Relaxed structures: Pb3STe2

Biaxial strain was applied to Pb3STe2 in the (010) plane. Positive strain is tensile. The atoms and the rest of the lattice relaxed, so that the only stress is the imposed one.

Pb3STe2 (Immm), unstable to distortion according to a learned potential, relaxed in PBEsol (VASP):
{"group": "Immm", "cell": {"a": 4.413, "b": 6.301, "c": 13.286}, "sites": [["Pb", "2a", 0, 0, 0], ["Pb", "4i", 0, 0, 0.351], ["S", "2d", 0, 0.5, 0], ["Te", "4j", 0, 0.5, 0.3264]]}

Pb3STe2 (Immm), unstable to distortion according to a learned potential, relaxed in r2SCAN (VASP):
{"group": "Immm", "cell": {"a": 4.474, "b": 6.39, "c": 13.471}, "sites": [["Pb", "2a", 0, 0, 0], ["Pb", "4i", 0, 0, 0.3505], ["S", "2d", 0, 0.5, 0], ["Te", "4j", 0, 0.5, 0.3274]]}

Pb3STe2 (Immm), -1.5% biaxial strain in the (010) plane, relaxed in HSE06 (VASP):
{"group": "Immm", "cell": {"a": 4.39, "b": 6.392, "c": 13.245}, "sites": [["Pb", "2a", 0, 0, 0], ["Pb", "4i", 0, 0, 0.3504], ["S", "2d", 0, 0.5, 0], ["Te", "4j", 0, 0.5, 0.3269]]}

Pb3STe2 (Immm), -1.5% biaxial strain in the (010) plane, relaxed in PBEsol (VASP):
{"group": "Immm", "cell": {"a": 4.347, "b": 6.314, "c": 13.087}, "sites": [["Pb", "2a", 0, 0, 0], ["Pb", "4i", 0, 0, 0.3511], ["S", "2d", 0, 0.5, 0], ["Te", "4j", 0, 0.5, 0.3261]]}

Pb3STe2 (Immm), -1.5% biaxial strain in the (010) plane, relaxed in r2SCAN (VASP):
{"group": "Immm", "cell": {"a": 4.407, "b": 6.407, "c": 13.27}, "sites": [["Pb", "2a", 0, 0, 0], ["Pb", "4i", 0, 0, 0.3506], ["S", "2d", 0, 0.5, 0], ["Te", "4j", 0, 0.5, 0.327]]}

Pb3STe2 (Immm), +1.5% biaxial strain in the (010) plane, relaxed in HSE06 (VASP):
{"group": "Immm", "cell": {"a": 4.524, "b": 6.36, "c": 13.649}, "sites": [["Pb", "2a", 0, 0, 0], ["Pb", "4i", 0, 0, 0.3503], ["S", "2d", 0, 0.5, 0], ["Te", "4j", 0, 0.5, 0.3277]]}

Pb3STe2 (Immm), +1.5% biaxial strain in the (010) plane, relaxed in PBEsol (VASP):
{"group": "Immm", "cell": {"a": 4.479, "b": 6.287, "c": 13.486}, "sites": [["Pb", "2a", 0, 0, 0], ["Pb", "4i", 0, 0, 0.351], ["S", "2d", 0, 0.5, 0], ["Te", "4j", 0, 0.5, 0.3267]]}

Pb3STe2 (Immm), +1.5% biaxial strain in the (010) plane, relaxed in r2SCAN (VASP):
{"group": "Immm", "cell": {"a": 4.541, "b": 6.373, "c": 13.674}, "sites": [["Pb", "2a", 0, 0, 0], ["Pb", "4i", 0, 0, 0.3505], ["S", "2d", 0, 0.5, 0], ["Te", "4j", 0, 0.5, 0.3278]]}

Pb3STe2 (Immm), +3% biaxial strain in the (010) plane, relaxed in HSE06 (VASP):
{"group": "Immm", "cell": {"a": 4.59, "b": 6.344, "c": 13.85}, "sites": [["Pb", "2a", 0, 0, 0], ["Pb", "4i", 0, 0, 0.3504], ["S", "2d", 0, 0.5, 0], ["Te", "4j", 0, 0.5, 0.3282]]}

Pb3STe2 (Immm), +3% biaxial strain in the (010) plane, relaxed in PBEsol (VASP):
{"group": "Immm", "cell": {"a": 4.545, "b": 6.273, "c": 13.685}, "sites": [["Pb", "2a", 0, 0, 0], ["Pb", "4i", 0, 0, 0.3511], ["S", "2d", 0, 0.5, 0], ["Te", "4j", 0, 0.5, 0.3271]]}

Pb3STe2 (Immm), +3% biaxial strain in the (010) plane, relaxed in r2SCAN (VASP):
{"group": "Immm", "cell": {"a": 4.608, "b": 6.355, "c": 13.876}, "sites": [["Pb", "2a", 0, 0, 0], ["Pb", "4i", 0, 0, 0.3507], ["S", "2d", 0, 0.5, 0], ["Te", "4j", 0, 0.5, 0.3284]]}

Pb3STe2 (Immm), +3% biaxial strain in the (010) plane, other dimensions held, relaxed in HSE06 (VASP):
{"group": "Immm", "cell": {"a": 4.59, "b": 6.375, "c": 13.85}, "sites": [["Pb", "2a", 0, 0, 0], ["Pb", "4i", 0, 0, 0.3502], ["S", "2d", 0, 0.5, 0], ["Te", "4j", 0, 0.5, 0.3283]]}

Pb3STe2 (Immm), +3% biaxial strain in the (010) plane, other dimensions held, relaxed in PBEsol (VASP):
{"group": "Immm", "cell": {"a": 4.545, "b": 6.301, "c": 13.685}, "sites": [["Pb", "2a", 0, 0, 0], ["Pb", "4i", 0, 0, 0.351], ["S", "2d", 0, 0.5, 0], ["Te", "4j", 0, 0.5, 0.3273]]}

Pb3STe2 (Immm), +3% biaxial strain in the (010) plane, other dimensions held, relaxed in r2SCAN (VASP):
{"group": "Immm", "cell": {"a": 4.608, "b": 6.39, "c": 13.876}, "sites": [["Pb", "2a", 0, 0, 0], ["Pb", "4i", 0, 0, 0.3506], ["S", "2d", 0, 0.5, 0], ["Te", "4j", 0, 0.5, 0.3285]]}
